Relaxed structures: AuAl7

In AuAl7, one Al atom in 56 (next to 12 Al) was replaced by Zn, Ge or In. All runs used one cell of 64 atoms, in which the atoms and the lattice relaxed.

AuAl7 (Fm-3m), relaxed in r2SCAN (our DFT code):
{"group": "Fm-3m", "cell": {"a": 7.982}, "sites": [["Al", "4b", 0, 0, 0.5], ["Al", "24d", 0, 0.25, 0.25], ["Au", "4a", 0, 0, 0]]}

AuAl7 (Fm-3m), relaxed in PBEsol (our DFT code):
{"group": "Fm-3m", "cell": {"a": 8.001}, "sites": [["Al", "4b", 0, 0, 0.5], ["Al", "24d", 0, 0.25, 0.25], ["Au", "4a", 0, 0, 0]]}

AuAl7 (Fm-3m), relaxed in vdW-DF2 (VASP):
{"group": "Fm-3m", "cell": {"a": 8.224}, "sites": [["Al", "4b", 0, 0, 0.5], ["Al", "24d", 0, 0.25, 0.25], ["Au", "4a", 0, 0, 0]]}

AuAl7 (Fm-3m), relaxed in r2SCAN+rVV10 (our DFT code):
{"group": "Fm-3m", "cell": {"a": 7.968}, "sites": [["Al", "4b", 0, 0, 0.5], ["Al", "24d", 0, 0.25, 0.25], ["Au", "4a", 0, 0, 0]]}

AuAl7 (Fm-3m), relaxed in HSE06 (our DFT code):
{"group": "Fm-3m", "cell": {"a": 8.021}, "sites": [["Al", "4b", 0, 0, 0.5], ["Al", "24d", 0, 0.25, 0.25], ["Au", "4a", 0, 0, 0]]}

AuAl7 (Fm-3m), relaxed in HSE12s+SOC (our DFT code):
{"group": "Fm-3m", "cell": {"a": 8.007}, "sites": [["Al", "4b", 0, 0, 0.5], ["Al", "24d", 0, 0.25, 0.25], ["Au", "4a", 0, 0, 0]]}

Zn substituting for Al (next to 12 Al) in AuAl7 (Fm-3m), 1 in 56, relaxed in r2SCAN (our DFT code):
{"group": "Fm-3m", "cell": {"a": 15.963}, "sites": [["Al", "4a", 0, 0, 0], ["Al", "24d", 0, 0.25, 0.25], ["Al", "48h", 0, 0.125, 0.125], ["Al", "48i", 0, 0.1246, 0.3754], ["Al", "96k", 0.125, 0.125, 0.2501], ["Au", "8c", 0.25, 0.25, 0.25], ["Au", "24e", 0, 0, 0.2498], ["Zn", "4b", 0, 0, 0.5]]}

Zn substituting for Al (next to 12 Al) in AuAl7 (Fm-3m), 1 in 56, relaxed in PBEsol (our DFT code):
{"group": "Fm-3m", "cell": {"a": 15.998}, "sites": [["Al", "4a", 0, 0, 0], ["Al", "24d", 0, 0.25, 0.25], ["Al", "48h", 0, 0.125, 0.125], ["Al", "48i", 0, 0.1245, 0.3755], ["Al", "96k", 0.125, 0.125, 0.2501], ["Au", "8c", 0.25, 0.25, 0.25], ["Au", "24e", 0, 0, 0.2499], ["Zn", "4b", 0, 0, 0.5]]}

Zn substituting for Al (next to 12 Al) in AuAl7 (Fm-3m), 1 in 56, relaxed in vdW-DF2 (VASP):
{"group": "Fm-3m", "cell": {"a": 16.46}, "sites": [["Al", "4a", 0, 0, 0], ["Al", "24d", 0, 0.25, 0.25], ["Al", "48h", 0, 0.125, 0.125], ["Al", "48i", 0, 0.1252, 0.3748], ["Al", "96k", 0.1251, 0.1251, 0.2498], ["Au", "8c", 0.25, 0.25, 0.25], ["Au", "24e", 0, 0, 0.2497], ["Zn", "4b", 0, 0, 0.5]]}

Zn substituting for Al (next to 12 Al) in AuAl7 (Fm-3m), 1 in 56, relaxed in r2SCAN+rVV10 (our DFT code):
{"group": "Fm-3m", "cell": {"a": 15.935}, "sites": [["Al", "4a", 0, 0, 0], ["Al", "24d", 0, 0.25, 0.25], ["Al", "48h", 0, 0.125, 0.125], ["Al", "48i", 0, 0.1245, 0.3755], ["Al", "96k", 0.125, 0.125, 0.2501], ["Au", "8c", 0.25, 0.25, 0.25], ["Au", "24e", 0, 0, 0.2499], ["Zn", "4b", 0, 0, 0.5]]}

Zn substituting for Al (next to 12 Al) in AuAl7 (Fm-3m), 1 in 56, relaxed in HSE06 (our DFT code):
{"group": "Fm-3m", "cell": {"a": 16.044}, "sites": [["Al", "4a", 0, 0, 0], ["Al", "24d", 0, 0.25, 0.25], ["Al", "48h", 0, 0.1251, 0.1251], ["Al", "48i", 0, 0.1248, 0.3752], ["Al", "96k", 0.125, 0.125, 0.25], ["Au", "8c", 0.25, 0.25, 0.25], ["Au", "24e", 0, 0, 0.2494], ["Zn", "4b", 0, 0, 0.5]]}

Zn substituting for Al (next to 12 Al) in AuAl7 (Fm-3m), 1 in 56, relaxed in HSE12s+SOC (our DFT code):
{"group": "Fm-3m", "cell": {"a": 16.019}, "sites": [["Al", "4a", 0, 0, 0], ["Al", "24d", 0, 0.25, 0.25], ["Al", "48h", 0, 0.125, 0.125], ["Al", "48i", 0, 0.1248, 0.3752], ["Al", "96k", 0.125, 0.125, 0.25], ["Au", "8c", 0.25, 0.25, 0.25], ["Au", "24e", 0, 0, 0.2494], ["Zn", "4b", 0, 0, 0.5]]}

Ge substituting for Al (next to 12 Al) in AuAl7 (Fm-3m), 1 in 56, relaxed in r2SCAN (our DFT code):
{"group": "Fm-3m", "cell": {"a": 15.968}, "sites": [["Al", "4a", 0, 0, 0], ["Al", "24d", 0, 0.25, 0.25], ["Al", "48h", 0, 0.125, 0.125], ["Al", "48i", 0, 0.1256, 0.3744], ["Al", "96k", 0.1248, 0.1248, 0.25], ["Au", "8c", 0.25, 0.25, 0.25], ["Au", "24e", 0, 0, 0.2517], ["Ge", "4b", 0, 0, 0.5]]}

Ge substituting for Al (next to 12 Al) in AuAl7 (Fm-3m), 1 in 56, relaxed in PBEsol (our DFT code):
{"group": "Fm-3m", "cell": {"a": 16.005}, "sites": [["Al", "4a", 0, 0, 0], ["Al", "24d", 0, 0.25, 0.25], ["Al", "48h", 0, 0.125, 0.125], ["Al", "48i", 0, 0.1255, 0.3745], ["Al", "96k", 0.1248, 0.1248, 0.2501], ["Au", "8c", 0.25, 0.25, 0.25], ["Au", "24e", 0, 0, 0.2515], ["Ge", "4b", 0, 0, 0.5]]}

Ge substituting for Al (next to 12 Al) in AuAl7 (Fm-3m), 1 in 56, relaxed in vdW-DF2 (VASP):
{"group": "Fm-3m", "cell": {"a": 16.469}, "sites": [["Al", "4a", 0, 0, 0], ["Al", "24d", 0, 0.25, 0.25], ["Al", "48h", 0, 0.125, 0.125], ["Al", "48i", 0, 0.1266, 0.3734], ["Al", "96k", 0.1249, 0.1249, 0.2498], ["Au", "8c", 0.25, 0.25, 0.25], ["Au", "24e", 0, 0, 0.251], ["Ge", "4b", 0, 0, 0.5]]}

Ge substituting for Al (next to 12 Al) in AuAl7 (Fm-3m), 1 in 56, relaxed in r2SCAN+rVV10 (our DFT code):
{"group": "Fm-3m", "cell": {"a": 15.94}, "sites": [["Al", "4a", 0, 0, 0], ["Al", "24d", 0, 0.25, 0.25], ["Al", "48h", 0, 0.125, 0.125], ["Al", "48i", 0, 0.1256, 0.3744], ["Al", "96k", 0.1248, 0.1248, 0.25], ["Au", "8c", 0.25, 0.25, 0.25], ["Au", "24e", 0, 0, 0.2517], ["Ge", "4b", 0, 0, 0.5]]}

Ge substituting for Al (next to 12 Al) in AuAl7 (Fm-3m), 1 in 56, relaxed in HSE06 (our DFT code):
{"group": "Fm-3m", "cell": {"a": 16.047}, "sites": [["Al", "4a", 0, 0, 0], ["Al", "24d", 0, 0.25, 0.25], ["Al", "48h", 0, 0.125, 0.125], ["Al", "48i", 0, 0.1255, 0.3745], ["Al", "96k", 0.1248, 0.1248, 0.2501], ["Au", "8c", 0.25, 0.25, 0.25], ["Au", "24e", 0, 0, 0.2515], ["Ge", "4b", 0, 0, 0.5]]}

Ge substituting for Al (next to 12 Al) in AuAl7 (Fm-3m), 1 in 56, relaxed in HSE12s+SOC (our DFT code):
{"group": "Fm-3m", "cell": {"a": 16.019}, "sites": [["Al", "4a", 0, 0, 0], ["Al", "24d", 0, 0.25, 0.25], ["Al", "48h", 0, 0.125, 0.125], ["Al", "48i", 0, 0.1255, 0.3745], ["Al", "96k", 0.1248, 0.1248, 0.2501], ["Au", "8c", 0.25, 0.25, 0.25], ["Au", "24e", 0, 0, 0.2517], ["Ge", "4b", 0, 0, 0.5]]}

In substituting for Al (next to 12 Al) in AuAl7 (Fm-3m), 1 in 56, relaxed in r2SCAN (our DFT code):
{"group": "Fm-3m", "cell": {"a": 16.011}, "sites": [["Al", "4a", 0, 0, 0], ["Al", "24d", 0, 0.25, 0.25], ["Al", "48h", 0, 0.125, 0.125], ["Al", "48i", 0, 0.1279, 0.3721], ["Al", "96k", 0.1252, 0.1252, 0.2495], ["Au", "8c", 0.25, 0.25, 0.25], ["Au", "24e", 0, 0, 0.2494], ["In", "4b", 0, 0, 0.5]]}

In substituting for Al (next to 12 Al) in AuAl7 (Fm-3m), 1 in 56, relaxed in PBEsol (our DFT code):
{"group": "Fm-3m", "cell": {"a": 16.048}, "sites": [["Al", "4a", 0, 0, 0], ["Al", "24d", 0, 0.25, 0.25], ["Al", "48h", 0, 0.125, 0.125], ["Al", "48i", 0, 0.1277, 0.3723], ["Al", "96k", 0.1252, 0.1252, 0.2495], ["Au", "8c", 0.25, 0.25, 0.25], ["Au", "24e", 0, 0, 0.2494], ["In", "4b", 0, 0, 0.5]]}

In substituting for Al (next to 12 Al) in AuAl7 (Fm-3m), 1 in 56, relaxed in vdW-DF2 (VASP):
{"group": "Fm-3m", "cell": {"a": 16.526}, "sites": [["Al", "4a", 0, 0, 0], ["Al", "24d", 0, 0.25, 0.25], ["Al", "48h", 0, 0.1249, 0.1249], ["Al", "48i", 0, 0.1292, 0.3708], ["Al", "96k", 0.1253, 0.1253, 0.249], ["Au", "8c", 0.25, 0.25, 0.25], ["Au", "24e", 0, 0, 0.2489], ["In", "4b", 0, 0, 0.5]]}

In substituting for Al (next to 12 Al) in AuAl7 (Fm-3m), 1 in 56, relaxed in r2SCAN+rVV10 (our DFT code):
{"group": "Fm-3m", "cell": {"a": 15.982}, "sites": [["Al", "4a", 0, 0, 0], ["Al", "24d", 0, 0.25, 0.25], ["Al", "48h", 0, 0.125, 0.125], ["Al", "48i", 0, 0.1278, 0.3722], ["Al", "96k", 0.1252, 0.1252, 0.2495], ["Au", "8c", 0.25, 0.25, 0.25], ["Au", "24e", 0, 0, 0.2496], ["In", "4b", 0, 0, 0.5]]}

In substituting for Al (next to 12 Al) in AuAl7 (Fm-3m), 1 in 56, relaxed in HSE06 (our DFT code):
{"group": "Fm-3m", "cell": {"a": 16.092}, "sites": [["Al", "4a", 0, 0, 0], ["Al", "24d", 0, 0.25, 0.25], ["Al", "48h", 0, 0.1251, 0.1251], ["Al", "48i", 0, 0.128, 0.372], ["Al", "96k", 0.1253, 0.1253, 0.2494], ["Au", "8c", 0.25, 0.25, 0.25], ["Au", "24e", 0, 0, 0.2489], ["In", "4b", 0, 0, 0.5]]}

In substituting for Al (next to 12 Al) in AuAl7 (Fm-3m), 1 in 56, relaxed in HSE12s+SOC (our DFT code):
{"group": "Fm-3m", "cell": {"a": 16.065}, "sites": [["Al", "4a", 0, 0, 0], ["Al", "24d", 0, 0.25, 0.25], ["Al", "48h", 0, 0.125, 0.125], ["Al", "48i", 0, 0.1279, 0.3721], ["Al", "96k", 0.1252, 0.1252, 0.2494], ["Au", "8c", 0.25, 0.25, 0.25], ["Au", "24e", 0, 0, 0.249], ["In", "4b", 0, 0, 0.5]]}
